Computed properties of Ti2CdCl4 (C2/m)

Ti2CdCl4 was modelled from Ti2HgBr4 (C2/m) by replacing Hg by Cd, then replacing Br by Cl.

How was it computed?
PBEsol: plane-wave DFT (VASP), gave the structure
PET-OMat-S: machine-learned potential, relaxed for itself

Computing times, on virtual CPUs of a shared Intel Xeon server
Method | k-points | One run
PBEsol (VASP) | 10×6×10 | 3.3 min on 2 CPUs
HSE06 (VASP) | 6×3×6 | 34 min on 16 CPUs
PET-OMat-S | n/a | under 1 s on 1 CPU
One run is the wall time to compute the 7-atom cell from scratch, at fixed geometry with those k-points, plus any analysis of its bands, orbitals and charges, which differs between methods.

What does the calculation predict?
Property | PBEsol | PET-OMat-S
Formation energy (eV/atom) | −1.282 | −1.376
Volume per atom (Å³) | 23.95 | 27.32
Bulk modulus (GPa) | 19 | n/a
Shear modulus (GPa) | 11 | n/a
Debye temperature from elasticity (K) | 201 | n/a

It has no band gap in PBEsol.

What is known of its stability?
At 0 K, PET-OMat-S finds almost no stiffness against one strain.

Where are the atoms?
The crystal is monoclinic (C2/m). Its primitive cell in JSON:
{"lattice_angstrom": [[0.0, 3.1404, 0.0], [-0.3452, 0.0, 5.7967], [9.132, -1.5702, 1.2912]], "species": ["Ti", "Ti", "Cl", "Cl", "Cl", "Cl", "Cd"], "fractional": [[0.2523, 0.3037, 0.5046], [0.7477, 0.6963, 0.4954], [0.1543, 0.6045, 0.3086], [0.8457, 0.3955, 0.6914], [0.3237, 0.901, 0.6473], [0.6763, 0.099, 0.3527], [0.0, 0.0, 0.0]]}